Relaxed structures: Y2VAsO8

In Y2VAsO8, every Y atom was replaced by Sc, In or Bi. Each began in the structure of Y2VAsO8, and the atoms and the lattice relaxed within its symmetry.

Y2VAsO8 (I-4), relaxed in AM05 (Quantum ESPRESSO):
{"group": "I-4", "cell": {"a": 5.016, "c": 11.181}, "sites": [["As", "2c", 0, 0.5, 0.25], ["O", "8g", 0.1471, 0.7443, 0.58], ["O", "8g", 0.1502, 0.248, 0.1691], ["V", "2b", 0, 0, 0.5], ["Y", "2a", 0, 0, 0], ["Y", "2d", 0, 0.5, 0.75]]}

Y2VAsO8 (I-4), relaxed in SCAN (VASP):
{"group": "I-4", "cell": {"a": 5.015, "c": 11.156}, "sites": [["As", "2c", 0, 0.5, 0.25], ["O", "8g", 0.146, 0.7438, 0.5801], ["O", "8g", 0.1478, 0.2512, 0.1698], ["V", "2b", 0, 0, 0.5], ["Y", "2a", 0, 0, 0], ["Y", "2d", 0, 0.5, 0.75]]}

Sc2VAsO8 (I-4), relaxed in PBEsol (VASP):
{"group": "I-4", "cell": {"a": 4.83, "c": 10.591}, "sites": [["As", "2c", 0, 0.5, 0.25], ["O", "8g", 0.1637, 0.7344, 0.5818], ["O", "8g", 0.1677, 0.2437, 0.1668], ["Sc", "2a", 0, 0, 0], ["Sc", "2d", 0, 0.5, 0.75], ["V", "2b", 0, 0, 0.5]]}

Sc2VAsO8 (I-4), relaxed in AM05 (Quantum ESPRESSO):
{"group": "I-4", "cell": {"a": 4.837, "c": 10.643}, "sites": [["As", "2c", 0, 0.5, 0.25], ["O", "8g", 0.1637, 0.735, 0.5813], ["O", "8g", 0.1681, 0.2421, 0.167], ["Sc", "2a", 0, 0, 0], ["Sc", "2d", 0, 0.5, 0.75], ["V", "2b", 0, 0, 0.5]]}

In2VAsO8 (I-4), relaxed in PBEsol (VASP):
{"group": "I-4", "cell": {"a": 4.884, "c": 10.977}, "sites": [["As", "2c", 0, 0.5, 0.25], ["In", "2a", 0, 0, 0], ["In", "2d", 0, 0.5, 0.75], ["O", "8g", 0.1609, 0.7378, 0.5798], ["O", "8g", 0.1678, 0.2498, 0.1678], ["V", "2b", 0, 0, 0.5]]}

In2VAsO8 (I-4), relaxed in AM05 (Quantum ESPRESSO):
{"group": "I-4", "cell": {"a": 4.881, "c": 11.059}, "sites": [["As", "2c", 0, 0.5, 0.25], ["In", "2a", 0, 0, 0], ["In", "2d", 0, 0.5, 0.75], ["O", "8g", 0.1621, 0.7382, 0.5788], ["O", "8g", 0.1696, 0.2483, 0.1683], ["V", "2b", 0, 0, 0.5]]}

Bi2VAsO8 (I-4), relaxed in r2SCAN (VASP):
{"group": "I-4", "cell": {"a": 5.119, "c": 11.648}, "sites": [["As", "2c", 0, 0.5, 0.25], ["Bi", "2a", 0, 0, 0], ["Bi", "2d", 0, 0.5, 0.75], ["O", "8g", 0.1394, 0.7483, 0.5782], ["O", "8g", 0.142, 0.2567, 0.1715], ["V", "2b", 0, 0, 0.5]]}

Bi2VAsO8 (I-4), relaxed in PBEsol (VASP):
{"group": "I-4", "cell": {"a": 5.11, "c": 11.597}, "sites": [["As", "2c", 0, 0.5, 0.25], ["Bi", "2a", 0, 0, 0], ["Bi", "2d", 0, 0.5, 0.75], ["O", "8g", 0.1409, 0.7486, 0.5786], ["O", "8g", 0.1446, 0.2552, 0.1704], ["V", "2b", 0, 0, 0.5]]}

Bi2VAsO8 (I-4), relaxed in AM05 (Quantum ESPRESSO):
{"group": "I-4", "cell": {"a": 5.122, "c": 11.667}, "sites": [["As", "2c", 0, 0.5, 0.25], ["Bi", "2a", 0, 0, 0], ["Bi", "2d", 0, 0.5, 0.75], ["O", "8g", 0.1404, 0.7492, 0.578], ["O", "8g", 0.1448, 0.2539, 0.1706], ["V", "2b", 0, 0, 0.5]]}

Bi2VAsO8 (I-4), relaxed in SCAN (VASP):
{"group": "I-4", "cell": {"a": 5.111, "c": 11.635}, "sites": [["As", "2c", 0, 0.5, 0.25], ["Bi", "2a", 0, 0, 0], ["Bi", "2d", 0, 0.5, 0.75], ["O", "8g", 0.14, 0.7485, 0.5782], ["O", "8g", 0.143, 0.2568, 0.1713], ["V", "2b", 0, 0, 0.5]]}

Bi2VAsO8 (I-4), held on the lattice of Y2VAsO8, relaxed in r2SCAN (VASP):
{"group": "I-4", "cell": {"a": 5.02, "c": 11.195}, "sites": [["As", "2c", 0, 0.5, 0.25], ["Bi", "2a", 0, 0, 0], ["Bi", "2d", 0, 0.5, 0.75], ["O", "8g", 0.1453, 0.7487, 0.5811], ["O", "8g", 0.148, 0.2586, 0.1683], ["V", "2b", 0, 0, 0.5]]}

Bi2VAsO8 (I-4), held on the lattice of Y2VAsO8, relaxed in PBEsol (VASP):
{"group": "I-4", "cell": {"a": 5.004, "c": 11.119}, "sites": [["As", "2c", 0, 0.5, 0.25], ["Bi", "2a", 0, 0, 0], ["Bi", "2d", 0, 0.5, 0.75], ["O", "8g", 0.1481, 0.7496, 0.5819], ["O", "8g", 0.1518, 0.258, 0.1669], ["V", "2b", 0, 0, 0.5]]}

Bi2VAsO8 (I-4), held on the lattice of Y2VAsO8, relaxed in AM05 (Quantum ESPRESSO):
{"group": "I-4", "cell": {"a": 5.016, "c": 11.181}, "sites": [["As", "2c", 0, 0.5, 0.25], ["Bi", "2a", 0, 0, 0], ["Bi", "2d", 0, 0.5, 0.75], ["O", "8g", 0.1469, 0.7498, 0.5813], ["O", "8g", 0.1514, 0.2563, 0.1671], ["V", "2b", 0, 0, 0.5]]}
